Tetragonal Fe6MnGe from first principles

This crystal was built from Fe6CoGe (P4/mmm) by replacing Co by Mn.

PBEsol: plane-wave DFT (GPAW), gave the structure
PET-OMat-S: machine-learned potential, relaxed for itself
r2SCAN: meta-GGA DFT (VASP), at the PBEsol geometry

Computing times, on virtual CPUs of a shared Intel Xeon server
Method | k-points | One run
PBEsol (GPAW) | 9×9×6 | 2.7 min on 8 CPUs
r2SCAN (VASP) | 9×9×6 | not given
PET-OMat-S | n/a | under 1 s on 1 CPU
PBEsol+DMFT (w2dynamics) | 12×12×8 | not given
One run is the wall time to compute the 8-atom cell from scratch, at fixed geometry with those k-points, plus any analysis of its bands, orbitals and charges, which differs between methods. DMFT's k-points and times are for primitive cells, which can have fewer atoms, and one run covers its bands and all the iterations of its loop.

The formation energy's elemental references include antiferromagnetic fcc Mn. The density of states is a broadened average over interpolated bands, and can be 20% or more from the value at the Fermi level itself. Bulk Fe6MnGe was computed with parallel spins. At its relaxed geometry under PBEsol, one antiparallel start ends about 25 meV per magnetic atom higher, and no other order was tried.

The crystal is tetragonal (P4/mmm). Its primitive cell in JSON:
{"lattice_angstrom": [[3.9476, 0.0, 0.0], [0.0, 3.9476, 0.0], [0.0, 0.0, 5.6959]], "species": ["Fe", "Fe", "Fe", "Fe", "Fe", "Fe", "Mn", "Ge"], "fractional": [[0.0, 0.0, 0.0], [0.5, 0.5, 0.5], [0.0, 0.5, 0.2578], [0.0, 0.5, 0.7422], [0.5, 0.0, 0.2578], [0.5, 0.0, 0.7422], [0.0, 0.0, 0.5], [0.5, 0.5, 0.0]]}

Property | PBEsol | PET-OMat-S | r2SCAN
Formation energy (eV/atom) | −0.038 | −0.022 | n/a
Spin moment per atom (μB) | 1.54 | n/a | 2.13
Volume per atom (Å³) | 11.10 | 11.51 | n/a
Bulk modulus (GPa) | n/a | 168 | n/a
Density of states at E_F (states/eV per atom) | 1.07 | n/a | 0.74

It has no band gap in PBEsol, and the states at the Fermi level are mainly Fe d and Mn d. Dynamical mean-field theory (PBEsol+DMFT in w2dynamics; U = 6.6 eV and J = 0.82 eV on Fe d; U = 6 eV and J = 0.76 eV on Mn d) describes the paramagnet at 600 K. Such results depend on U and J. The paramagnet is a bad metal, in which d electrons of Fe and Mn scatter too strongly to form quasiparticles, so it has no mass enhancement. It has unscreened d moments of up to 2.4 μB.

At 0 K, PET-OMat-S finds no imaginary vibration in a supercell of 64 atoms.